Crystal record: Mg3Y3IrZn2 (P-62m)

The starting structure is a calculated one from the Open Quantum Materials Database.

Method
Our DFT code relaxed the cell in r2SCAN, with our DFT code's soft PAW datasets, plane waves to 500 eV, Gaussian smearing of 0.1 eV. That geometry also served for the hybrid HSE06 (our DFT code). A copy was also relaxed with PBEsol (our DFT code) and the machine-learned potential PET-MAD-S 1.6.

Computing times, on virtual CPUs of a shared AMD EPYC server
Method | k-points | One run
r2SCAN (our DFT code) | 5×5×7 | 53 s on 1 CPU
r2SCAN (VASP) | 5×5×7 | not given
PBEsol (our DFT code) | 5×5×7 | 28 s on 1 CPU
mTASK (VASP) | 5×5×7 | not given
r2SCAN+SOC (our DFT code) | 5×5×7 | 1.9 min on 1 CPU
HSE06 (our DFT code) | 5×5×7 | 79 s on 6 CPUs
PET-MAD-S 1.6 | n/a | under 1 s on 1 CPU
One run is the wall time to compute the 9-atom cell from scratch, at fixed geometry with those k-points, plus any analysis of its bands, orbitals and charges, which differs between methods.

HSE06 tends to make a metal's bands too wide and its moments too large, so a GGA is often nearer to measurement. The density of states is a broadened average over interpolated bands, and can be 20% or more from the value at the Fermi level itself.

Properties
Property | r2SCAN | HSE06 | PBEsol | PET-MAD-S 1.6
Formation energy (eV/atom) | −0.417 | n/a | −0.357 | −0.444
Volume per atom (Å³) | 22.18 | n/a | 21.52 | 22.01
Bulk modulus (GPa) | n/a | n/a | 64 | 57
Density of states at E_F (states/eV per atom) | 1.05 | 0.84 | 1.14 | n/a
Highest phonon at Γ (cm⁻¹) | n/a | n/a | 303 | 286

It has no band gap in r2SCAN. It has none in HSE06 either.

Stability
At 0 K, PBEsol finds no imaginary vibration at the zone centre.

Structure
Hexagonal, P-62m (No. 189), with a = 7.247 Å, c = 4.388 Å
Mg 3g (0, 0.7641, 1/2)
Zn 2d (1/3, 2/3, 1/2)
Y 3f (0, 0.4009, 0)
Ir 1a (0, 0, 0)